Relaxed structures: PuB6

In PuB6, every Pu atom was replaced by Y or La. Each began in the structure of PuB6, and the atoms and the lattice relaxed within its symmetry.

PuB6 (P4/mmm), spin-polarized, relaxed in PBEsol (our DFT code):
{"group": "P4/mmm", "cell": {"a": 4.075, "c": 4.077}, "sites": [["B", "2h", 0.5, 0.5, 0.1984], ["B", "4o", 0.1982, 0.5, 0.5], ["Pu", "1a", 0, 0, 0]]}

PuB6 (P4/mmm), spin-polarized, relaxed in rVV10 (VASP):
{"group": "P4/mmm", "cell": {"a": 4.11, "c": 4.115}, "sites": [["B", "2h", 0.5, 0.5, 0.1989], ["B", "4o", 0.1988, 0.5, 0.5], ["Pu", "1a", 0, 0, 0]]}

PuB6 (P4/mmm), spin-polarized, relaxed in r2SCAN (our DFT code):
{"group": "P4/mmm", "cell": {"a": 4.111, "c": 4.117}, "sites": [["B", "2h", 0.5, 0.5, 0.1994], ["B", "4o", 0.1993, 0.5, 0.5], ["Pu", "1a", 0, 0, 0]]}

PuB6 (P4/mmm), spin-polarized, relaxed in HISS (our DFT code):
{"group": "P4/mmm", "cell": {"a": 4.108, "c": 4.115}, "sites": [["B", "2h", 0.5, 0.5, 0.2013], ["B", "4o", 0.201, 0.5, 0.5], ["Pu", "1a", 0, 0, 0]]}

PuB6 (P4/mmm), spin-polarized, relaxed in HSE06 (our DFT code):
{"group": "P4/mmm", "cell": {"a": 4.11, "c": 4.117}, "sites": [["B", "2h", 0.5, 0.5, 0.2004], ["B", "4o", 0.2001, 0.5, 0.5], ["Pu", "1a", 0, 0, 0]]}

YB6 (started in Pm-3m), relaxed in rVV10 (VASP):
{"group": "P4/mmm", "cell": {"a": 4.098, "c": 4.1}, "sites": [["B", "2h", 0.5, 0.5, 0.1991], ["B", "4o", 0.199, 0.5, 0.5], ["Y", "1a", 0, 0, 0]]}

LaB6 (started in Pm-3m), relaxed in rVV10 (VASP):
{"group": "P4/mmm", "cell": {"a": 4.161, "c": 4.163}, "sites": [["B", "2h", 0.5, 0.5, 0.2002], ["B", "4o", 0.2001, 0.5, 0.5], ["La", "1a", 0, 0, 0]]}

LaB6 (started in Pm-3m), relaxed in HISS (our DFT code):
{"group": "P4/mmm", "cell": {"a": 4.129, "c": 4.131}, "sites": [["B", "2h", 0.5, 0.5, 0.2009], ["B", "4o", 0.2007, 0.5, 0.5], ["La", "1a", 0, 0, 0]]}

LaB6 (P4/mmm), held on the lattice of PuB6, relaxed in PBEsol (our DFT code):
{"group": "P4/mmm", "cell": {"a": 4.075, "c": 4.077}, "sites": [["B", "2h", 0.5, 0.5, 0.1992], ["B", "4o", 0.1991, 0.5, 0.5], ["La", "1a", 0, 0, 0]]}

LaB6 (P4/mmm), held on the lattice of PuB6, relaxed in rVV10 (VASP):
{"group": "P4/mmm", "cell": {"a": 4.11, "c": 4.115}, "sites": [["B", "2h", 0.5, 0.5, 0.1997], ["B", "4o", 0.1996, 0.5, 0.5], ["La", "1a", 0, 0, 0]]}

LaB6 (P4/mmm), held on the lattice of PuB6, relaxed in r2SCAN (our DFT code):
{"group": "P4/mmm", "cell": {"a": 4.111, "c": 4.117}, "sites": [["B", "2h", 0.5, 0.5, 0.1997], ["B", "4o", 0.1996, 0.5, 0.5], ["La", "1a", 0, 0, 0]]}

LaB6 (P4/mmm), held on the lattice of PuB6, relaxed in HISS (our DFT code):
{"group": "P4/mmm", "cell": {"a": 4.109, "c": 4.115}, "sites": [["B", "2h", 0.5, 0.5, 0.2007], ["B", "4o", 0.2005, 0.5, 0.5], ["La", "1a", 0, 0, 0]]}

LaB6 (P4/mmm), held on the lattice of PuB6, relaxed in HSE06 (our DFT code):
{"group": "P4/mmm", "cell": {"a": 4.11, "c": 4.117}, "sites": [["B", "2h", 0.5, 0.5, 0.2001], ["B", "4o", 0.2, 0.5, 0.5], ["La", "1a", 0, 0, 0]]}
